Relaxed structures: TiO2

In TiO2, every Ti atom was replaced by Zr or Sn. Each began in the structure of TiO2, and the atoms and the lattice relaxed within its symmetry.

ZrO2 (Pbcn), relaxed in PBE (VASP):
{"group": "Pbcn", "cell": {"a": 4.994, "b": 5.801, "c": 5.275}, "sites": [["O", "8d", 0.2247, 0.1063, 0.4241], ["Zr", "4c", 0, 0.1831, 0.75]]}

SnO2 (Pbcn), relaxed in PBE (VASP):
{"group": "Pbcn", "cell": {"a": 4.794, "b": 5.83, "c": 5.312}, "sites": [["O", "8d", 0.2302, 0.107, 0.4218], ["Sn", "4c", 0, 0.1653, 0.75]]}

SnO2 (Pbcn), held on the lattice of TiO2, relaxed in PBE (VASP):
{"group": "Pbcn", "cell": {"a": 4.582, "b": 5.575, "c": 4.931}, "sites": [["O", "8d", 0.2422, 0.0886, 0.4293], ["Sn", "4c", 0, 0.18, 0.75]]}

SnO2 (Pbcn), held on the lattice of TiO2, relaxed in r2SCAN (VASP):
{"group": "Pbcn", "cell": {"a": 4.549, "b": 5.516, "c": 4.909}, "sites": [["O", "8d", 0.2413, 0.0902, 0.4282], ["Sn", "4c", 0, 0.1785, 0.75]]}
